Relaxed structures: HgZnSe2

Hydrostatic pressure was applied to HgZnSe2. The atoms and the lattice relaxed at each pressure.

HgZnSe2 (P3m1), relaxed in PBE (VASP):
{"group": "P3m1", "cell": {"a": 4.23, "c": 34.967}, "sites": [["Hg", "1b", "1/3", "2/3", 0.2983], ["Hg", "1b", "1/3", "2/3", 0.5137], ["Hg", "1b", "1/3", "2/3", 0.9911], ["Hg", "1c", "2/3", "1/3", 0.0987], ["Hg", "1c", "2/3", "1/3", 0.4058], ["Se", "1a", 0, 0, 0.2674], ["Se", "1a", 0, 0, 0.6828], ["Se", "1a", 0, 0, 0.9602], ["Se", "1b", "1/3", "2/3", 0.0674], ["Se", "1b", "1/3", "2/3", 0.3746], ["Se", "1b", "1/3", "2/3", 0.5904], ["Se", "1b", "1/3", "2/3", 0.8678], ["Se", "1c", "2/3", "1/3", 0.1755], ["Se", "1c", "2/3", "1/3", 0.4823], ["Se", "1c", "2/3", "1/3", 0.7753], ["Zn", "1a", 0, 0, 0.1965], ["Zn", "1a", 0, 0, 0.6118], ["Zn", "1a", 0, 0, 0.8891], ["Zn", "1b", "1/3", "2/3", 0.7968], ["Zn", "1c", "2/3", "1/3", 0.7043]]}

HgZnSe2 (P3m1), relaxed in r2SCAN (GPAW):
{"group": "P3m1", "cell": {"a": 4.163, "c": 34.64}, "sites": [["Hg", "1b", "1/3", "2/3", 0.2985], ["Hg", "1b", "1/3", "2/3", 0.5149], ["Hg", "1b", "1/3", "2/3", 0.9908], ["Hg", "1c", "2/3", "1/3", 0.0991], ["Hg", "1c", "2/3", "1/3", 0.4066], ["Se", "1a", 0, 0, 0.2667], ["Se", "1a", 0, 0, 0.6831], ["Se", "1a", 0, 0, 0.9588], ["Se", "1b", "1/3", "2/3", 0.0668], ["Se", "1b", "1/3", "2/3", 0.3745], ["Se", "1b", "1/3", "2/3", 0.5914], ["Se", "1b", "1/3", "2/3", 0.867], ["Se", "1c", "2/3", "1/3", 0.1755], ["Se", "1c", "2/3", "1/3", 0.4827], ["Se", "1c", "2/3", "1/3", 0.7751], ["Zn", "1a", 0, 0, 0.1964], ["Zn", "1a", 0, 0, 0.6125], ["Zn", "1a", 0, 0, 0.8884], ["Zn", "1b", "1/3", "2/3", 0.7965], ["Zn", "1c", "2/3", "1/3", 0.7046]]}

HgZnSe2 (P3m1), at 0.5 GPa, relaxed in PBE (VASP):
{"group": "P3m1", "cell": {"a": 4.215, "c": 34.876}, "sites": [["Hg", "1b", "1/3", "2/3", 0.2983], ["Hg", "1b", "1/3", "2/3", 0.5139], ["Hg", "1b", "1/3", "2/3", 0.9911], ["Hg", "1c", "2/3", "1/3", 0.0988], ["Hg", "1c", "2/3", "1/3", 0.406], ["Se", "1a", 0, 0, 0.2673], ["Se", "1a", 0, 0, 0.6829], ["Se", "1a", 0, 0, 0.96], ["Se", "1b", "1/3", "2/3", 0.0673], ["Se", "1b", "1/3", "2/3", 0.3746], ["Se", "1b", "1/3", "2/3", 0.5905], ["Se", "1b", "1/3", "2/3", 0.8677], ["Se", "1c", "2/3", "1/3", 0.1755], ["Se", "1c", "2/3", "1/3", 0.4824], ["Se", "1c", "2/3", "1/3", 0.7753], ["Zn", "1a", 0, 0, 0.1964], ["Zn", "1a", 0, 0, 0.6118], ["Zn", "1a", 0, 0, 0.889], ["Zn", "1b", "1/3", "2/3", 0.7968], ["Zn", "1c", "2/3", "1/3", 0.7043]]}

HgZnSe2 (P3m1), at 1 GPa, relaxed in PBE (VASP):
{"group": "P3m1", "cell": {"a": 4.199, "c": 34.789}, "sites": [["Hg", "1b", "1/3", "2/3", 0.2984], ["Hg", "1b", "1/3", "2/3", 0.5141], ["Hg", "1b", "1/3", "2/3", 0.9911], ["Hg", "1c", "2/3", "1/3", 0.0989], ["Hg", "1c", "2/3", "1/3", 0.4061], ["Se", "1a", 0, 0, 0.2672], ["Se", "1a", 0, 0, 0.6829], ["Se", "1a", 0, 0, 0.9599], ["Se", "1b", "1/3", "2/3", 0.0672], ["Se", "1b", "1/3", "2/3", 0.3745], ["Se", "1b", "1/3", "2/3", 0.5907], ["Se", "1b", "1/3", "2/3", 0.8676], ["Se", "1c", "2/3", "1/3", 0.1755], ["Se", "1c", "2/3", "1/3", 0.4824], ["Se", "1c", "2/3", "1/3", 0.7753], ["Zn", "1a", 0, 0, 0.1964], ["Zn", "1a", 0, 0, 0.6119], ["Zn", "1a", 0, 0, 0.8888], ["Zn", "1b", "1/3", "2/3", 0.7967], ["Zn", "1c", "2/3", "1/3", 0.7043]]}

HgZnSe2 (P3m1), at 1.5 GPa, relaxed in PBE (VASP):
{"group": "P3m1", "cell": {"a": 4.185, "c": 34.706}, "sites": [["Hg", "1b", "1/3", "2/3", 0.2985], ["Hg", "1b", "1/3", "2/3", 0.5143], ["Hg", "1b", "1/3", "2/3", 0.9911], ["Hg", "1c", "2/3", "1/3", 0.0989], ["Hg", "1c", "2/3", "1/3", 0.4063], ["Se", "1a", 0, 0, 0.2671], ["Se", "1a", 0, 0, 0.683], ["Se", "1a", 0, 0, 0.9597], ["Se", "1b", "1/3", "2/3", 0.0672], ["Se", "1b", "1/3", "2/3", 0.3746], ["Se", "1b", "1/3", "2/3", 0.5908], ["Se", "1b", "1/3", "2/3", 0.8675], ["Se", "1c", "2/3", "1/3", 0.1755], ["Se", "1c", "2/3", "1/3", 0.4825], ["Se", "1c", "2/3", "1/3", 0.7752], ["Zn", "1a", 0, 0, 0.1963], ["Zn", "1a", 0, 0, 0.612], ["Zn", "1a", 0, 0, 0.8887], ["Zn", "1b", "1/3", "2/3", 0.7965], ["Zn", "1c", "2/3", "1/3", 0.7043]]}

HgZnSe2 (P3m1), at 1.5 GPa, relaxed in r2SCAN (GPAW):
{"group": "P3m1", "cell": {"a": 4.122, "c": 34.435}, "sites": [["Hg", "1b", "1/3", "2/3", 0.2987], ["Hg", "1b", "1/3", "2/3", 0.5155], ["Hg", "1b", "1/3", "2/3", 0.9908], ["Hg", "1c", "2/3", "1/3", 0.0993], ["Hg", "1c", "2/3", "1/3", 0.407], ["Se", "1a", 0, 0, 0.2664], ["Se", "1a", 0, 0, 0.6832], ["Se", "1a", 0, 0, 0.9584], ["Se", "1b", "1/3", "2/3", 0.0665], ["Se", "1b", "1/3", "2/3", 0.3744], ["Se", "1b", "1/3", "2/3", 0.5917], ["Se", "1b", "1/3", "2/3", 0.8668], ["Se", "1c", "2/3", "1/3", 0.1755], ["Se", "1c", "2/3", "1/3", 0.4829], ["Se", "1c", "2/3", "1/3", 0.775], ["Zn", "1a", 0, 0, 0.1963], ["Zn", "1a", 0, 0, 0.6127], ["Zn", "1a", 0, 0, 0.888], ["Zn", "1b", "1/3", "2/3", 0.7964], ["Zn", "1c", "2/3", "1/3", 0.7046]]}
